Zr3Co8In (P3m1)

The starting structure is a calculated one from the Alexandria database (agm005991906).

The geometry is from PBEsol (our DFT code, 420 eV cutoff) under symmetry constraints. Single-point runs followed with r2SCAN (VASP). Values from the machine-learned potential SevenNet-0 and the hybrid HSE06 (our DFT code) follow a separate relaxation.

Computing times, on virtual CPUs of a shared AMD EPYC server
Method | k-points | One run
PBEsol (our DFT code) | 7×7×4 | 70 s on 2 CPUs
r2SCAN (VASP) | 7×7×4 | not given
HSE06 (our DFT code) | 7×7×4 | 3 min on 16 CPUs
SevenNet-0 | n/a | under 1 s on 1 CPU
PBEsol+DMFT (w2dynamics) | 8×8×4 | not given
One run is the wall time to compute the 12-atom cell from scratch, at fixed geometry with those k-points, plus any analysis of its bands, orbitals and charges, which differs between methods. DMFT's k-points and times are for primitive cells, which can have fewer atoms, and one run covers its bands and all the iterations of its loop.

HSE06 tends to make a metal's bands too wide and its moments too large, so a GGA is often nearer to measurement. The density of states is a broadened average over interpolated bands, and can be 20% or more from the value at the Fermi level itself. Bulk Zr3Co8In was computed with parallel spins. At its relaxed geometry under PBEsol, one antiparallel start ends within 15 meV per magnetic atom, so the true order is left open. The k-mesh alone can make changes of about 3% in the density of states, so its trend here is hardly resolved.

The crystal is trigonal, P3m1 (No. 156), with a = 4.808 Å, c = 7.890 Å. Its sites are Co 1c (2/3, 1/3, 0.438), 1c (2/3, 1/3, 0.941), 3d (0.0035, 0.5017, 0.194), 3d (0.3321, 0.1660, 0.690); Zr 1a (0, 0, 0.000), 1a (0, 0, 0.374), 1b (1/3, 2/3, 0.522); In 1b (1/3, 2/3, 0.886).

Property | Method and value
Formation energy (eV/atom) | PBEsol gives −0.305, SevenNet-0 gives −0.263
Bulk modulus (GPa) | PBEsol gives 188, SevenNet-0 gives 162
Density of states within 0.4 eV of E_F (states/eV per atom) | PBEsol gives 1.26, r2SCAN gives 0.98, HSE06 gives 0.42
Shear modulus (GPa) | PBEsol gives 77, SevenNet-0 gives 41

At 0 K, PBEsol finds no imaginary vibration at the zone centre.